Relaxed structures: TiFe2

The amount of Mo in TiFe2 was varied, by putting it in place of one Fe atom (site 2 of 2) in cells of 36 and 12 atoms. In each cell the atoms and the lattice relaxed.

TiFe2 (P63/mmc), spin-polarized, relaxed in PBE (VASP) (doubtful):
{"group": "P6_3/mmc", "cell": {"a": 4.764, "c": 7.753}, "sites": [["Fe", "2a", 0, 0, 0], ["Fe", "6h", 0.1692, 0.3383, 0.75], ["Ti", "4f", "1/3", "2/3", 0.0623]]}

Mo substituting for Fe (site 2 of 2) in TiFe2 (P63/mmc), 4.17% Mo, spin-polarized, relaxed in PBE (VASP):
{"group": "P-31m", "cell": {"a": 8.278, "c": 7.786}, "sites": [["Fe", "1b", 0, 0, 0.5], ["Fe", "2c", "1/3", "2/3", 0], ["Fe", "2d", "1/3", "2/3", 0.5], ["Fe", "6k", 0, 0.1729, 0.7442], ["Fe", "12l", 0.1646, 0.4979, 0.7501], ["Mo", "1a", 0, 0, 0], ["Ti", "6k", 0, 0.3341, 0.4377], ["Ti", "6k", 0, 0.3387, 0.0628]]}

Mo substituting for Fe (site 2 of 2) in TiFe2 (P63/mmc), 12.5% Mo, spin-polarized, relaxed in PBE (VASP):
{"group": "P-3m1", "cell": {"a": 4.809, "c": 7.884}, "sites": [["Fe", "1b", 0, 0, 0.5], ["Fe", "6i", 0.1717, 0.3434, 0.743], ["Mo", "1a", 0, 0, 0], ["Ti", "2d", "1/3", "2/3", 0.0652], ["Ti", "2d", "1/3", "2/3", 0.4383]]}

Mo substituting for Fe (site 2 of 2) in TiFe2 (P63/mmc), 12.5% Mo, spin-polarized, relaxed in r2SCAN (GPAW) (doubtful):
{"group": "P-3m1", "cell": {"a": 4.868, "c": 8.022}, "sites": [["Fe", "1b", 0, 0, 0.5], ["Fe", "6i", 0.1705, 0.341, 0.7431], ["Mo", "1a", 0, 0, 0], ["Ti", "2d", "1/3", "2/3", 0.0604], ["Ti", "2d", "1/3", "2/3", 0.4366]]}
